Relaxed structures: IrRuCl6

A uniaxial stress strained a sheet of IrRuCl6 along a shortest lattice vector. Positive strain is tensile. The atoms and the rest of the lattice relaxed, so that the only stress is the imposed one.

A sheet of IrRuCl6, spin-polarized, relaxed in PBEsol (GPAW):
8
Lattice="-2.9913 -5.181 0 5.9825 0 0 0 0 15.8167" pbc="T T F"
Cl 0.889 -4.064 6.607
Cl 4.037 -2.234 6.607
Cl 1.057 -0.693 6.607
Ru 0 -2.33 7.908
Ir 2.991 -0.603 7.908
Cl -0.889 -4.064 9.209
Cl 1.946 -2.234 9.209
Cl 4.926 -0.693 9.209

A sheet of IrRuCl6, spin-polarized, relaxed in PBE (VASP):
8
Lattice="-3.0554 -5.2922 0 6.1109 0 0 0 0 15.8167" pbc="T T F"
Cl 0.883 -4.15 6.595
Cl 4.137 -2.26 6.595
Cl 1.091 -0.731 6.595
Ru 0 -2.38 7.908
Ir 3.055 -0.616 7.908
Cl -0.883 -4.15 9.222
Cl 1.974 -2.26 9.222
Cl 5.02 -0.731 9.222

A sheet of IrRuCl6, -1% uniaxial strain along a shortest lattice vector, spin-polarized, relaxed in PBEsol (GPAW):
8
Lattice="-2.9612 -5.203 0 5.9225 0 0 0 0 15.8167" pbc="T T F"
Cl 0.884 -4.081 6.61
Cl 3.985 -2.242 6.602
Cl 1.034 -0.696 6.6
Ru 0 -2.346 7.908
Ir 2.961 -0.602 7.908
Cl -0.884 -4.081 9.207
Cl 1.937 -2.242 9.215
Cl 4.889 -0.696 9.217

A sheet of IrRuCl6, -1% uniaxial strain along a shortest lattice vector, spin-polarized, relaxed in PBE (VASP):
8
Lattice="-3.0272 -5.3148 0 6.0544 0 0 0 0 15.8167" pbc="T T F"
Cl 0.877 -4.168 6.597
Cl 4.089 -2.268 6.591
Cl 1.07 -0.733 6.589
Ru 0 -2.398 7.908
Ir 3.027 -0.614 7.908
Cl -0.877 -4.168 9.22
Cl 1.966 -2.268 9.226
Cl 4.984 -0.733 9.228

A sheet of IrRuCl6, +1% uniaxial strain along a shortest lattice vector, spin-polarized, relaxed in PBEsol (GPAW):
8
Lattice="-3.0211 -5.1579 0 6.0421 0 0 0 0 15.8167" pbc="T T F"
Cl 0.896 -4.045 6.605
Cl 4.088 -2.225 6.612
Cl 1.079 -0.69 6.615
Ru 0 -2.313 7.908
Ir 3.021 -0.605 7.908
Cl -0.896 -4.045 9.211
Cl 1.954 -2.225 9.204
Cl 4.963 -0.69 9.202

A sheet of IrRuCl6, +1% uniaxial strain along a shortest lattice vector, spin-polarized, relaxed in PBE (VASP):
8
Lattice="-3.0884 -5.2757 0 6.1767 0 0 0 0 15.8167" pbc="T T F"
Cl 0.885 -4.137 6.594
Cl 4.193 -2.251 6.599
Cl 1.117 -0.732 6.601
Ru 0 -2.365 7.908
Ir 3.088 -0.619 7.908
Cl -0.885 -4.137 9.222
Cl 1.984 -2.251 9.218
Cl 5.06 -0.732 9.216

A sheet of IrRuCl6, +2% uniaxial strain along a shortest lattice vector, spin-polarized, relaxed in PBEsol (GPAW):
8
Lattice="-3.051 -5.1375 0 6.102 0 0 0 0 15.8167" pbc="T T F"
Cl 0.9 -4.029 6.604
Cl 4.139 -2.218 6.617
Cl 1.102 -0.687 6.621
Ru 0 -2.297 7.908
Ir 3.051 -0.607 7.908
Cl -0.9 -4.029 9.213
Cl 1.963 -2.218 9.199
Cl 5 -0.687 9.195

A sheet of IrRuCl6, +2% uniaxial strain along a shortest lattice vector, spin-polarized, relaxed in PBE (VASP):
8
Lattice="-3.1189 -5.2585 0 6.2379 0 0 0 0 15.8167" pbc="T T F"
Cl 0.887 -4.123 6.594
Cl 4.245 -2.243 6.602
Cl 1.141 -0.732 6.607
Ru 0 -2.348 7.908
Ir 3.119 -0.622 7.908
Cl -0.887 -4.123 9.223
Cl 1.993 -2.243 9.214
Cl 5.097 -0.732 9.21

A sheet of IrRuCl6, +2% uniaxial strain along a shortest lattice vector, other dimensions held, spin-polarized, relaxed in PBEsol (GPAW):
8
Lattice="-3.051 -5.1808 0 6.102 0 0 0 0 15.8167" pbc="T T F"
Cl 0.893 -4.063 6.612
Cl 4.137 -2.228 6.621
Cl 1.099 -0.7 6.624
Ru 0 -2.32 7.908
Ir 3.051 -0.609 7.908
Cl -0.893 -4.063 9.204
Cl 1.965 -2.228 9.195
Cl 5.003 -0.7 9.192

A sheet of IrRuCl6, +2% uniaxial strain along a shortest lattice vector, other dimensions held, spin-polarized, relaxed in PBE (VASP):
8
Lattice="-3.1189 -5.2962 0 6.2379 0 0 0 0 15.8167" pbc="T T F"
Cl 0.879 -4.153 6.599
Cl 4.245 -2.25 6.605
Cl 1.14 -0.745 6.608
Ru 0 -2.369 7.908
Ir 3.119 -0.624 7.908
Cl -0.879 -4.153 9.217
Cl 1.993 -2.25 9.212
Cl 5.098 -0.745 9.209
